TiHfMoSi6 (P2)

TiHfMoSi6 was built from TiNbMoSi6 (P2; itself made from TiMo2Si6 by substitution) by replacing Nb by Hf.

r2SCAN: meta-GGA DFT (VASP), gave the structure
PBEsol: plane-wave DFT (VASP), relaxed for itself
PET-MAD-S 1.6: machine-learned potential, relaxed for itself

Computing times, on virtual CPUs of a shared Intel Xeon server
Method | k-points | One run
r2SCAN (VASP) | 7×5×7 | not given
r2SCAN (GPAW) | 7×5×7 | 3.6 min on 8 CPUs
PBEsol (VASP) | 7×5×7 | not given
PET-MAD-S 1.6 | n/a | under 1 s on 1 CPU
One run is the wall time to compute the 9-atom cell from scratch, at fixed geometry with those k-points, plus any analysis of its bands, orbitals and charges, which differs between methods.

The density of states is a broadened average over interpolated bands, and can be 20% or more from the value at the Fermi level itself.

Method | Formation energy (eV/atom) | Volume per atom (Å³) | Bulk modulus (GPa) | Density of states at E_F (states/eV per atom)
r2SCAN | −0.462 | 14.41 | n/a | 0.25
PBEsol | −0.610 | 14.25 | n/a | 0.27
PET-MAD-S 1.6 | −0.438 | 14.29 | 153 | n/a

It has no band gap in r2SCAN.

At 0 K, PET-MAD-S 1.6 finds no imaginary vibration in a supercell of 72 atoms.

The crystal is monoclinic (P2). Its primitive cell in POSCAR format:
TiHfMoSi6
1.0
4.7495 0 0.0138
0 6.572 0
-2.3497 0 4.1471
Si Ti Hf Mo
6 1 1 1
Direct
0.3123 0.4933 0.1519
0.8437 0.8347 0.158
0.8413 0.1721 0.671
0.6877 0.4933 0.8481
0.1563 0.8347 0.842
0.1587 0.1721 0.329
0 0.5022 0.5
0.5 0.8322 0.5
0.5 0.1656 0